RuTeCl (P1)

This crystal was derived from RhTeCl (C2/m) by replacing Rh by Ru, then rearranging the Cl and Te atoms into a pattern of space group P1.

Method
Structure relaxed by r2SCAN+rVV10 in the program VASP. Also run on that structure: the hybrid HSE06 (VASP) and N12 (VASP). Relaxed separately: rev-vdW-DF2 (VASP).

Computing times, on virtual CPUs of a shared Intel Xeon server
Method | k-points | One run
r2SCAN+rVV10 (VASP) | 6×6×5 | 4.7 min on 16 CPUs
rev-vdW-DF2 (VASP) | 6×6×5 | 2.1 min on 12 CPUs
N12 (VASP) | 6×6×5 | 3.1 min on 6 CPUs
HSE06 (VASP) | 4×3×3 | 25 min on 16 CPUs
One run is the wall time to compute the 12-atom cell from scratch, at fixed geometry with those k-points, plus any analysis of its bands, orbitals and charges, which differs between methods.

Spin-orbit coupling is left out of the properties listed below, though the crystal holds Te. N12 is a nonseparable gradient functional of the Minnesota family, fitted to molecules and solids. N12 typically makes a semiconductor's gap 0.9 eV too narrow. The density of states is a broadened average over interpolated bands, and can be 20% or more from the value at the Fermi level itself.

Structure
data_RuTeCl
_symmetry_space_group_name_H-M 'P1'
_symmetry_Int_Tables_number 1
_cell_length_a 6.239
_cell_length_b 6.908
_cell_length_c 7.41
_cell_angle_alpha 105.73
_cell_angle_beta 92.08
_cell_angle_gamma 113.76
loop_
_atom_site_label
_atom_site_fract_x
_atom_site_fract_y
_atom_site_fract_z
Cl1 0.8341 0.2774 0.0656
Te1 0.7473 0.225 0.5803
Te2 0.2725 0.8152 0.9428
Cl2 0.1886 0.7199 0.4174
Ru1 0.2427 0.5149 0.1117
Ru2 0.1852 0.4938 0.6201
Ru3 0.8544 0.5399 0.8981
Ru4 0.7619 0.4745 0.3826
Cl3 0.6808 0.6867 0.1695
Te3 0.6869 0.7059 0.6865
Cl4 0.2508 0.2861 0.8128
Te4 0.2949 0.2605 0.3126

Properties
Property | Method and value
Band gap (eV) | r2SCAN+rVV10 gives 0.05, HSE06 gives 0.46, rev-vdW-DF2 gives 0.00, N12 gives 0.00
Formation energy (eV/atom) | r2SCAN+rVV10 gives −0.338, rev-vdW-DF2 gives −0.246
Volume per atom (Å³) | r2SCAN+rVV10 gives 23.13, rev-vdW-DF2 gives 22.97
Density of states within 0.4 eV of E_F (states/eV per atom) | rev-vdW-DF2 gives 0.50, N12 gives 0.51

Stability
In r2SCAN+rVV10 another ordering, of space group P-1, lies 49 meV/atom lower.